Relaxed structures: RbF

In RbF, one Rb atom in 16 was replaced by K or Cs. All runs used one cell of 32 atoms, in which the atoms and the lattice relaxed.

K substituting for Rb in RbF (Fm-3m), 1 in 16, relaxed in PBE (GPAW):
{"group": "Im-3m", "cell": {"a": 11.449}, "sites": [["F", "8c", 0.25, 0.25, 0.25], ["F", "12d", 0, 0.25, 0.5], ["F", "12e", 0, 0, 0.2439], ["K", "2a", 0, 0, 0], ["Rb", "6b", 0, 0, 0.5], ["Rb", "24h", 0, 0.2489, 0.2489]]}

Cs substituting for Rb in RbF (Fm-3m), 1 in 16, relaxed in PBE (GPAW):
{"group": "Im-3m", "cell": {"a": 11.538}, "sites": [["Cs", "2a", 0, 0, 0], ["F", "8c", 0.25, 0.25, 0.25], ["F", "12d", 0, 0.25, 0.5], ["F", "12e", 0, 0, 0.2568], ["Rb", "6b", 0, 0, 0.5], ["Rb", "24h", 0, 0.2513, 0.2513]]}
